Relaxed structures: Mn5Al8

In Mn5Al8, one Al atom in 16 (next to 8 Al and 3 Mn) was replaced by In or Hg. All runs used one cell of 26 atoms, in which the atoms and the lattice relaxed.

Mn5Al8 (R3m), spin-polarized, relaxed in HSEsol:
{"group": "R3m", "cell": {"a": 13.135, "c": 7.984}, "sites": [["Al", "3a", 0, 0, 0.4708], ["Al", "9b", 0.077, 0.154, 0.7309], ["Al", "9b", 0.0972, 0.5486, 0.057], ["Al", "9b", 0.2164, 0.4328, 0.2141], ["Al", "18c", 0.0375, 0.3391, 0.8155], ["Mn", "3a", 0, 0, 0.9796], ["Mn", "9b", 0.0993, 0.5496, 0.6994], ["Mn", "9b", 0.1503, 0.0752, 0.2266], ["Mn", "9b", 0.2142, 0.4284, 0.5791]]}

In substituting for Al (next to 8 Al and 3 Mn) in Mn5Al8 (R3m), 1 in 16, spin-polarized, relaxed in PBEsol (doubtful):
26
Lattice="0.009 -0.0052 -7.6762 -6.281 -3.5922 -2.5538 -0.0295 7.2356 -2.5538" pbc="T T T"
Mn -6.288 2.11 -11.092
Mn -4.972 4.391 -11.092
Al -4.074 2.352 -9.73
Al -6.286 3.629 -9.253
Al -3.933 -0.59 -9.081
Al -1.455 3.701 -9.081
Mn -2.159 1.246 -8.414
Mn -2.141 -1.213 -7.293
Al -6.224 -0.996 -7.275
Mn -0.02 2.461 -7.293
Al -2.249 5.889 -7.275
Al -4.948 2.857 -7.083
Al -3.812 0.534 -6.511
Al -2.368 3.035 -6.511
Al -4.05 -2.314 -6.146
Mn -1.284 0.741 -6.061
Al -0.021 4.664 -6.146
Mn -6.282 1.128 -5.9
Mn -4.118 4.876 -5.9
Mn -4.27 2.465 -4.731
Al -6.254 -2.027 -4.486
Al -1.371 6.429 -4.486
Al -4.882 0.089 -3.958
Al -2.518 4.184 -3.958
In -2.248 1.298 -3.582
Mn -0.001 0 -0.002

In substituting for Al (next to 8 Al and 3 Mn) in Mn5Al8 (R3m), 1 in 16, spin-polarized, relaxed in HSE06 (doubtful):
26
Lattice="-0.0024 0.0014 -8.3137 -6.6528 -3.8028 -2.7724 -0.0331 7.6629 -2.7724" pbc="T T T"
Mn -6.655 2.108 -11.952
Mn -5.153 4.709 -11.952
Al -4.365 2.52 -10.443
Al -4.293 -0.325 -9.88
Al -6.672 3.852 -9.937
Al -1.865 3.88 -9.88
Mn -2.375 1.371 -8.975
Mn -2.382 -1.357 -8.073
Mn -0.016 2.742 -8.073
Al -6.586 -1.061 -7.867
Al -2.374 6.234 -7.867
Al -5.195 3 -7.759
Al -4.203 0.378 -7.127
Al -2.429 3.451 -7.127
Al -4.362 -2.447 -6.517
Al -0.062 5.001 -6.517
Mn -1.474 0.851 -6.442
Mn -6.67 1.097 -6.22
Mn -4.285 5.228 -6.22
Mn -6.68 3.857 -5.727
Mn -4.355 2.515 -5.335
Al -6.633 -2.072 -4.971
Al -1.522 6.78 -4.971
Al -4.887 0.004 -4.403
Al -2.446 4.23 -4.403
In -2.378 1.373 -3.741

In substituting for Al (next to 8 Al and 3 Mn) in Mn5Al8 (R3m), 1 in 16, spin-polarized, relaxed in HSEsol:
26
Lattice="0.0024 -0.0014 -7.7806 -6.7373 -3.8708 -2.5928 -0.0164 7.7701 -2.5928" pbc="T T T"
Al -4.447 2.568 -9.962
Al -6.721 3.88 -9.155
Al -4.377 -0.607 -9.032
Al -1.663 4.094 -9.032
Al -6.708 1.16 -8.83
Al -4.359 5.229 -8.83
Mn -5.373 -3.075 -8.671
Mn -0.023 6.191 -8.671
Mn -2.45 1.415 -8.463
Mn -2.303 -1.319 -7.502
Mn -0.009 2.654 -7.502
Al -6.664 -1.132 -7.418
Al -4.927 2.845 -7.378
Al -2.351 6.337 -7.418
Al -4.055 0.362 -6.417
Al -2.341 3.331 -6.417
Mn -1.376 0.794 -6.082
Mn -4.483 2.588 -4.921
Al -6.665 -1.766 -4.797
Al -1.803 6.655 -4.797
Al -5.137 0.258 -3.81
Al -2.792 4.32 -3.81
In -2.39 1.38 -3.564
Mn -4.324 -2.474 -3.337
Mn -0.019 4.982 -3.337
Mn -0.007 0.004 -0.463

Hg substituting for Al (next to 8 Al and 3 Mn) in Mn5Al8 (R3m), 1 in 16, spin-polarized, relaxed in PBEsol (doubtful):
26
Lattice="-0.0019 0.0011 -7.7306 -6.2557 -3.6062 -2.5779 -0.0048 7.2207 -2.5779" pbc="T T T"
Mn -6.252 2.097 -11.18
Mn -4.942 4.366 -11.18
Al -4.031 2.327 -9.85
Al -6.246 3.606 -9.338
Al -3.934 -0.607 -9.125
Al -1.442 3.71 -9.125
Al -6.259 1.058 -8.8
Al -4.046 4.891 -8.8
Mn -2.16 1.247 -8.414
Mn -2.146 -1.223 -7.357
Mn -0.014 2.47 -7.357
Al -6.232 -1.001 -7.342
Al -2.249 5.897 -7.342
Al -4.906 2.833 -7.163
Al -3.815 0.498 -6.559
Al -2.339 3.054 -6.559
Mn -1.289 0.744 -6.128
Mn -6.241 1.111 -5.933
Mn -4.083 4.849 -5.933
Mn -4.227 2.44 -4.808
Al -6.233 -2.035 -4.527
Al -1.355 6.416 -4.527
Al -4.822 0.072 -3.975
Al -2.473 4.14 -3.975
Hg -2.194 1.267 -3.573
Mn -0.005 0.003 -0.014

Hg substituting for Al (next to 8 Al and 3 Mn) in Mn5Al8 (R3m), 1 in 16, spin-polarized, relaxed in HSE06 (doubtful):
26
Lattice="-0.0393 0.0227 -8.3206 -6.6457 -3.8746 -2.795 0.0327 7.6926 -2.795" pbc="T T T"
Mn -6.635 2.114 -12.008
Mn -5.148 4.689 -12.008
Mn -6.665 -1.116 -10.889
Mn -2.366 6.33 -10.889
Al -4.324 2.497 -10.561
Al -6.619 3.822 -9.979
Al -4.32 -0.381 -9.864
Al -1.83 3.932 -9.864
Mn -2.428 1.402 -8.954
Al -6.594 -1.079 -7.919
Al -2.363 6.25 -7.919
Al -5.092 2.94 -7.827
Al -4.218 0.304 -7.138
Al -2.372 3.501 -7.138
Al -4.388 -2.498 -6.574
Al -0.031 5.049 -6.574
Mn -1.531 0.884 -6.432
Mn -6.63 1.053 -6.242
Mn -4.226 5.215 -6.242
Mn -6.608 3.815 -5.806
Mn -4.269 2.465 -5.377
Al -6.622 -2.102 -5.013
Al -1.491 6.786 -5.013
Al -4.835 -0.022 -4.391
Al -2.398 4.198 -4.391
Hg -2.323 1.341 -3.721

Hg substituting for Al (next to 8 Al and 3 Mn) in Mn5Al8 (R3m), 1 in 16, spin-polarized, relaxed in HSEsol:
26
Lattice="-0.0248 0.0143 -8.0646 -6.6 -3.8445 -2.7013 0.0295 7.638 -2.7013" pbc="T T T"
Mn -6.59 2.147 -11.655
Mn -5.154 4.634 -11.655
Mn -6.608 -1.167 -10.509
Mn -2.294 6.306 -10.509
Al -4.29 2.477 -10.281
Al -6.569 3.793 -9.657
Al -4.264 -0.491 -9.505
Al -1.707 3.938 -9.505
Mn -2.401 1.386 -8.719
Al -6.554 -1.092 -7.668
Al -2.331 6.222 -7.668
Al -5.035 2.907 -7.593
Al -4.126 0.329 -6.86
Al -2.348 3.409 -6.86
Al -4.311 -2.495 -6.398
Al 0.005 4.981 -6.398
Mn -1.478 0.853 -6.262
Mn -6.583 1.061 -6.096
Mn -4.21 5.171 -6.096
Mn -4.289 2.476 -5.17
Al -6.567 -2.047 -4.87
Al -1.511 6.71 -4.87
Al -4.877 0.048 -4.168
Al -2.48 4.199 -4.168
Hg -2.308 1.333 -3.621
Mn -0.002 0.001 -0.211
